Computed properties of PtNi5 (P-62m)

This crystal was modelled from PdNi5 (P-62m) by replacing Pd by Pt.

PBEsol: plane-wave DFT (VASP), gave the structure
SevenNet-0: machine-learned potential, relaxed for itself
MS-B86bl: meta-GGA DFT (VASP), at the PBEsol geometry

Computing times, on virtual CPUs of a shared Intel Xeon server
Method | k-points | One run
PBEsol (VASP) | 10×10×9 | not given
MS-B86bl (VASP) | 10×10×9 | not given
r2SCAN (VASP) | 10×10×9 | not given
SevenNet-0 | n/a | under 1 s on 1 CPU
PBEsol+DMFT (w2dynamics) | 16×16×16 | 14 min on 8 CPUs
One run is the wall time to compute the 6-atom cell from scratch, at fixed geometry with those k-points, plus any analysis of its bands, orbitals and charges, which differs between methods. DMFT's k-points and times are for primitive cells, which can have fewer atoms, and one run covers its bands and all the iterations of its loop.

The anisotropy is the energy with the spins across an axis, as a mean over such directions, less that with them along it. Here that axis is the crystal's main axis of symmetry. It is the spin-orbit part alone, with no dipolar or shape energy, for a perfectly ordered crystal at 0 K, from the magnetic force theorem on a finer k-mesh than the one listed (in the first method, 17×17×16). In tests on 17 metals, PBEsol gave the measured sign for 16, but came within a factor of two for only 10. MS-B86bl is a meta-GGA “made simple”, meant for molecules on metals. Bulk PtNi5 was computed with parallel spins. At its relaxed geometry under PBEsol, the lower of two antiparallel starts ends about 40 meV per magnetic atom higher, and no other order was tried.

Method | Formation energy (eV/atom) | Spin moment per atom (μB) | Volume per atom (Å³) | Magnetocrystalline anisotropy (positive for an easy axis), in meV/atom
PBEsol | −0.009 | 0.59 | 11.28 | −0.309
SevenNet-0 | −0.034 | n/a | 11.70 | n/a
MS-B86bl | n/a | 0.66 | n/a | n/a

It has no band gap in PBEsol, and the states at the Fermi level are mainly Ni d. Dynamical mean-field theory (PBEsol+DMFT in w2dynamics; U = 8.5 eV and J = 0.93 eV on Ni d) describes the paramagnet at 600 K. Such results depend on U and J. The paramagnet is a Fermi liquid. It has a mass enhancement of 2.2 and no large unscreened d moment.

At 0 K, SevenNet-0 finds no imaginary vibration in a supercell of 48 atoms.

The crystal is hexagonal (P-62m). Its primitive cell in POSCAR format:
PtNi5
1.0
4.3595 0 0
-2.1798 3.7754 0
0 0 4.112
Ni Pt
5 1
Direct
0.3333 0.6667 0
0.6667 0.3333 0
0.3424 0 0.5
0.6576 0.6576 0.5
0 0.3424 0.5
0 0 0